Relaxed structures: Sn2In3AuS8

One point defect at a time was put into Sn2In3AuS8: S vacancy (next to 3 In and 1 Sn); In vacancy; Sn vacancy (4-fold site). The perfect cell has 28 atoms. Its lattice was held, and the atoms relaxed.

Sn2In3AuS8 (R3m), relaxed in r2SCAN:
{"group": "R3m", "cell": {"a": 7.954, "c": 18.121}, "sites": [["Au", "3a", 0, 0, 0.9972], ["In", "9b", 0.0049, 0.5024, 0.8767], ["S", "3a", 0, 0, 0.1343], ["S", "3a", 0, 0, 0.6236], ["S", "9b", 0.047, 0.5235, 0.1257], ["S", "9b", 0.1765, 0.3529, 0.9558], ["Sn", "3a", 0, 0, 0.3697], ["Sn", "3a", 0, 0, 0.7704]]}

Sn2In3AuS8 (R3m), relaxed in PBEsol:
{"group": "R3m", "cell": {"a": 7.869, "c": 18.169}, "sites": [["Au", "3a", 0, 0, 0.9974], ["In", "9b", 0.0064, 0.5032, 0.8773], ["S", "3a", 0, 0, 0.134], ["S", "3a", 0, 0, 0.6208], ["S", "9b", 0.0435, 0.5217, 0.1269], ["S", "9b", 0.1742, 0.3484, 0.9564], ["Sn", "3a", 0, 0, 0.3699], ["Sn", "3a", 0, 0, 0.766]]}

Sn2In3AuS8 (R3m), relaxed in r2SCAN+D3(BJ):
{"group": "R3m", "cell": {"a": 7.921, "c": 17.936}, "sites": [["Au", "3a", 0, 0, 0.996], ["In", "9b", 0.0038, 0.5019, 0.8767], ["S", "3a", 0, 0, 0.1341], ["S", "3a", 0, 0, 0.6256], ["S", "9b", 0.0465, 0.5232, 0.125], ["S", "9b", 0.1758, 0.3515, 0.9553], ["Sn", "3a", 0, 0, 0.3687], ["Sn", "3a", 0, 0, 0.7744]]}

A neutral S vacancy (next to 3 In and 1 Sn) in Sn2In3AuS8 (R3m), 28-atom cell, relaxed in r2SCAN:
27
Lattice="3.9768 6.8881 0 3.9768 -6.8881 0 0 -4.592 -12.081" pbc="T T T"
Sn 3.977 -6.888 -11.132
Sn 3.977 -2.296 -10.849
S 3.977 2.296 -9.653
S 3.977 -4.587 -9.581
S 1.993 -1.151 -9.581
S 5.961 -1.151 -9.581
In 3.977 -9.298 -8.244
In 1.89 -5.683 -8.244
In 6.064 -5.683 -8.244
S 3.977 -6.888 -7.026
S 1.835 -3.533 -6.687
S 6.119 -3.533 -6.687
S 3.977 0.178 -6.687
Au 3.977 -2.296 -6.48
Sn 3.977 2.296 -5.187
Sn 3.977 -6.888 -4.253
S 3.977 -2.296 -3.764
S 2.281 1.317 -3.471
S 5.673 1.317 -3.471
S 3.977 4.255 -3.471
In 2.206 -3.318 -2.253
In 5.747 -3.318 -2.253
In 3.977 -0.252 -2.253
Au 3.977 -6.888 -1.04
S 3.977 -4.495 -0.796
S 2.072 -1.196 -0.796
S 5.882 -1.196 -0.796

A neutral S vacancy (next to 3 In and 1 Sn) in Sn2In3AuS8 (R3m), 28-atom cell, relaxed in PBEsol:
27
Lattice="3.9345 6.8148 0 3.9345 -6.8148 0 0 -4.5432 -12.1124" pbc="T T T"
Sn 3.935 -6.815 -11.16
Sn 3.935 -2.272 -10.952
S 3.935 -4.553 -9.654
S 1.959 -1.131 -9.654
S 5.91 -1.131 -9.654
S 3.935 2.272 -9.685
In 3.935 -9.203 -8.267
In 1.866 -5.621 -8.267
In 6.003 -5.621 -8.267
S 3.935 -6.815 -7.107
S 1.842 -3.479 -6.719
S 6.027 -3.479 -6.719
S 3.935 0.144 -6.719
Au 3.935 -2.272 -6.429
Sn 3.935 2.272 -5.188
Sn 3.935 -6.815 -4.303
S 3.935 -2.272 -3.761
S 2.222 1.283 -3.438
S 5.647 1.283 -3.438
S 3.935 4.249 -3.438
In 2.181 -3.284 -2.226
In 5.688 -3.284 -2.226
In 3.935 -0.247 -2.226
Au 3.935 -6.815 -1.128
S 3.935 -4.456 -0.75
S 2.043 -1.18 -0.75
S 5.826 -1.18 -0.75

A neutral S vacancy (next to 3 In and 1 Sn) in Sn2In3AuS8 (R3m), 28-atom cell, relaxed in r2SCAN+D3(BJ):
27
Lattice="3.9604 6.8595 0 3.9604 -6.8595 0 0 -4.573 -11.9572" pbc="T T T"
Sn 3.96 -6.86 -11.01
Sn 3.96 -2.287 -10.807
S 3.96 2.287 -9.593
S 3.96 -4.554 -9.51
S 1.997 -1.153 -9.51
S 5.924 -1.153 -9.51
In 3.96 -9.263 -8.176
In 1.879 -5.658 -8.176
In 6.041 -5.658 -8.176
S 3.96 -6.86 -6.98
S 1.83 -3.516 -6.624
S 6.09 -3.516 -6.624
S 3.96 0.173 -6.624
Au 3.96 -2.287 -6.424
Sn 3.96 2.287 -5.128
Sn 3.96 -6.86 -4.199
S 3.96 -2.287 -3.715
S 2.264 1.307 -3.419
S 5.657 1.307 -3.419
S 3.96 4.245 -3.419
In 2.192 -3.307 -2.205
In 5.728 -3.307 -2.205
In 3.96 -0.245 -2.205
Au 3.96 -6.86 -1.015
S 3.96 -4.476 -0.747
S 2.065 -1.192 -0.747
S 5.856 -1.192 -0.747

A neutral In vacancy in Sn2In3AuS8 (R3m), 28-atom cell, relaxed in r2SCAN:
27
Lattice="3.9768 6.8881 0 3.9768 -6.8881 0 0 -4.592 -12.081" pbc="T T T"
Sn 4.107 -6.963 -11.503
Sn 4.075 -2.353 -10.639
S 4.046 -4.84 -9.735
S 1.89 -1.091 -9.732
S 6.215 -1.084 -9.735
S 4.05 2.254 -9.731
In 3.977 -9.371 -8.285
In 1.956 -5.721 -8.288
In 6.127 -5.647 -8.285
S 4.032 -6.92 -6.92
S 1.835 -3.544 -6.798
S 6.128 -3.538 -6.761
S 3.986 0.183 -6.798
Au 3.314 -1.913 -5.857
Sn 3.922 2.328 -5.267
Sn 4.13 -6.977 -4.429
S 5.948 1.158 -3.729
S 4.003 -2.311 -3.632
S 2.142 1.2 -3.644
S 4.009 4.433 -3.644
In 2.194 -3.367 -2.203
In 4.013 -0.217 -2.203
S 4.061 2.248 -0.99
S 4.097 -4.431 -0.793
S 5.886 -1.333 -0.793
S 2.2 -1.27 -0.623
Au 7.064 0.514 -0.078

A neutral In vacancy in Sn2In3AuS8 (R3m), 28-atom cell, relaxed in PBEsol:
27
Lattice="3.9345 6.8148 0 3.9345 -6.8148 0 0 -4.5432 -12.1124" pbc="T T T"
Au 7.032 -4.06 -12.079
Sn 4.071 -6.894 -11.542
Sn 4.036 -2.33 -10.715
S 3.99 -4.795 -9.775
S 1.876 -1.083 -9.759
S 6.147 -1.058 -9.775
S 3.965 2.254 -9.754
In 3.92 -9.25 -8.287
In 1.928 -5.656 -8.32
In 6.036 -5.585 -8.287
S 3.991 -6.847 -6.961
S 1.831 -3.494 -6.817
S 6.035 -3.484 -6.763
S 3.941 0.161 -6.817
Au 3.319 -1.916 -5.852
Sn 3.892 2.296 -5.282
Sn 4.103 -6.912 -4.453
S 5.889 1.143 -3.74
S 3.983 -2.3 -3.636
S 2.125 1.219 -3.635
S 3.941 4.365 -3.635
In 2.165 -3.339 -2.21
In 3.974 -0.205 -2.21
S 3.987 2.241 -1.055
S 4.056 -4.412 -0.803
S 5.849 -1.306 -0.803
S 2.16 -1.247 -0.635

A neutral In vacancy in Sn2In3AuS8 (R3m), 28-atom cell, relaxed in r2SCAN+D3(BJ):
27
Lattice="3.9604 6.8595 0 3.9604 -6.8595 0 0 -4.573 -11.9572" pbc="T T T"
Sn 4.103 -6.942 -11.396
Sn 4.049 -2.338 -10.51
S 4.028 -4.815 -9.643
S 1.885 -1.088 -9.629
S 6.184 -1.081 -9.643
S 4.026 2.249 -9.643
In 3.95 -9.326 -8.195
In 1.949 -5.698 -8.208
In 6.091 -5.617 -8.195
S 4.013 -6.89 -6.844
S 1.824 -3.532 -6.73
S 6.08 -3.51 -6.68
S 3.97 0.186 -6.73
Au 3.314 -1.914 -5.82
Sn 3.894 2.325 -5.199
Sn 4.107 -6.944 -4.359
S 5.911 1.161 -3.694
S 4.007 -2.313 -3.6
S 2.128 1.203 -3.588
S 3.983 4.415 -3.588
In 2.183 -3.356 -2.186
In 3.998 -0.213 -2.186
S 4.04 2.24 -0.97
S 4.102 -4.421 -0.807
S 5.88 -1.341 -0.807
S 2.186 -1.262 -0.612
Au 7.07 0.491 -0.082

A neutral Sn vacancy (4-fold site) in Sn2In3AuS8 (R3m), 28-atom cell, relaxed in r2SCAN:
27
Lattice="3.9768 6.8881 0 3.9768 -6.8881 0 0 -4.592 -12.081" pbc="T T T"
Sn 3.977 -6.888 -11.125
S 3.977 -4.775 -9.745
S 1.83 -1.057 -9.745
S 6.123 -1.057 -9.745
S 3.977 2.296 -9.712
In 3.977 -9.218 -8.419
In 1.959 -5.723 -8.419
In 5.994 -5.723 -8.419
S 3.977 -6.888 -6.862
S 1.86 -3.518 -6.843
S 6.094 -3.518 -6.843
S 3.977 0.149 -6.843
Au 3.977 -2.296 -5.992
Sn 3.977 2.296 -5.493
Sn 3.977 -6.888 -4.472
S 2.074 1.197 -3.734
S 5.88 1.197 -3.734
S 3.977 4.494 -3.734
S 3.977 -2.296 -3.545
In 2.046 -3.411 -2.101
In 5.908 -3.411 -2.101
In 3.977 -0.066 -2.101
S 3.977 2.296 -1.061
S 3.977 -4.425 -0.69
S 2.133 -1.231 -0.69
S 5.821 -1.231 -0.69
Au 3.977 -6.888 -0.167

A neutral Sn vacancy (4-fold site) in Sn2In3AuS8 (R3m), 28-atom cell, relaxed in PBEsol:
27
Lattice="3.9345 6.8148 0 3.9345 -6.8148 0 0 -4.5432 -12.1124" pbc="T T T"
Sn 3.935 -6.815 -11.155
S 3.935 -4.703 -9.773
S 1.829 -1.056 -9.773
S 6.04 -1.056 -9.773
S 3.935 2.272 -9.733
In 3.935 -9.111 -8.432
In 1.946 -5.667 -8.432
In 5.923 -5.667 -8.432
S 3.935 -6.815 -6.899
S 1.866 -3.466 -6.861
S 6.003 -3.466 -6.861
S 3.935 0.117 -6.861
Au 3.935 -2.272 -6.012
Sn 3.935 2.272 -5.502
Sn 3.935 -6.815 -4.496
S 2.067 1.193 -3.745
S 5.802 1.193 -3.745
S 3.935 4.428 -3.745
S 3.935 -2.272 -3.571
In 2.027 -3.373 -2.115
In 5.842 -3.373 -2.115
In 3.935 -0.069 -2.115
S 3.935 2.272 -1.063
S 3.935 -4.399 -0.691
S 2.092 -1.208 -0.691
S 5.777 -1.208 -0.691
Au 3.935 -6.815 -0.114

A neutral Sn vacancy (4-fold site) in Sn2In3AuS8 (R3m), 28-atom cell, relaxed in r2SCAN+D3(BJ):
27
Lattice="3.9604 6.8595 0 3.9604 -6.8595 0 0 -4.573 -11.9572" pbc="T T T"
Sn 3.96 -6.86 -11.013
S 3.96 -4.74 -9.655
S 1.836 -1.06 -9.655
S 6.085 -1.06 -9.655
S 3.96 2.287 -9.623
In 3.96 -9.178 -8.334
In 1.953 -5.7 -8.334
In 5.968 -5.7 -8.334
S 3.96 -6.86 -6.787
S 1.857 -3.501 -6.774
S 6.063 -3.501 -6.774
S 3.96 0.142 -6.774
Au 3.96 -2.287 -5.948
Sn 3.96 2.287 -5.43
Sn 3.96 -6.86 -4.4
S 2.074 1.197 -3.693
S 5.847 1.197 -3.693
S 3.96 4.465 -3.693
S 3.96 -2.287 -3.509
In 2.028 -3.402 -2.076
In 5.893 -3.402 -2.076
In 3.96 -0.055 -2.076
S 3.96 2.287 -1.002
S 3.96 -4.412 -0.685
S 2.119 -1.224 -0.685
S 5.801 -1.224 -0.685
Au 3.96 -6.86 -0.191
